Crystal record: PbBi2S4 (Cmcm)

PbBi2S4 was modelled from SrBi2S4 (R-3m; itself a constructed crystal) by rearranging the Sr and Bi atoms into a pattern of space group R3m, then relaxing it anew from a structure of space group Cmcm, then replacing Sr by Pb.

Method
r2SCAN: meta-GGA DFT (VASP), gave the structure
HSE06: hybrid DFT (VASP), at the r2SCAN geometry

Computing times, on virtual CPUs of a shared Intel Xeon server
Method | k-points | One run
r2SCAN (VASP) | 6×6×2 | 3 min on 16 CPUs
MS-B86bl (VASP) | 6×6×2 | 7.8 min on 4 CPUs
TPSS (VASP) | 6×6×2 | 21 min on 2 CPUs
PBE0 (VASP) | 4×4×1 | 11 min on 16 CPUs
HSE06 (VASP) | 4×4×1 | 11 min on 16 CPUs
One run is the wall time to compute the 14-atom cell from scratch, at fixed geometry with those k-points, plus any analysis of its bands, orbitals and charges, which differs between methods.

A machine-learned potential finds that this structure, once disturbed, distorts and gains at least 13 meV per atom. Spin-orbit coupling is left out of the properties listed below, though the crystal holds Bi and Pb. The formation energy's elemental references include the S8 molecule. Optical values are for the mean permittivity over polarisations, from direct transitions, broadened by 0.1 eV or more, and lack excitons, local fields and phonons. They have a k-mesh of their own (8×8×4), which can leave them a few per cent off. For HSE06 they come from the transitions of r2SCAN, all moved by the difference between the direct gaps, which can jump by a few tenths of an eV where that gap changes its k-point or its bands. The onset of absorption is not the band gap. In tests on known crystals, it was typically 23% too low in PBEsol and 8% too low in r2SCAN, but 9% too high with the hybrid HSE06.

Structure
The crystal is orthorhombic (Cmcm). Its primitive cell in POSCAR format:
PbBi2S4
1.0
2.0152 -6.6191 0
2.0152 6.6191 0
0 0 13.8024
S Pb Bi
8 2 4
Direct
0 0 0
0 0 0.5
0.5445 0.4555 0.25
0.4555 0.5445 0.75
0.7272 0.2728 0.6166
0.2728 0.7272 0.3834
0.2728 0.7272 0.1166
0.7272 0.2728 0.8834
0.8982 0.1018 0.25
0.1018 0.8982 0.75
0.6368 0.3632 0.0671
0.3632 0.6368 0.9329
0.3632 0.6368 0.5671
0.6368 0.3632 0.4329

Properties
Property | r2SCAN | HSE06
Band gap (eV) | 1.18 | 1.46
Formation energy (eV/atom) | −0.493 | n/a
Volume per atom (Å³) | 26.30 | n/a
Onset of strong absorption (10 per μm), in eV | 1.89 | 2.14

In r2SCAN the gap is indirect; the valence edge is mainly S p; the conduction edge is mainly Bi p and S s. PBE0 typically makes a semiconductor's gap 0.5 eV too wide. The hybrid PBE0 in the program VASP disagrees on the band gap, giving 2.03 eV. LDA in the program GPAW disagrees on the band gap, giving 0.75 eV.

Experiment
A sample of this composition has been made, with a cell that fits Pnma (quoted by Abd-Elkader and Deraz, 2014).

Stability
At 0 K, the machine-learned potential PET-MAD-S 1.6 finds it unstable, with imaginary vibration at the zone centre (down to 57i cm⁻¹).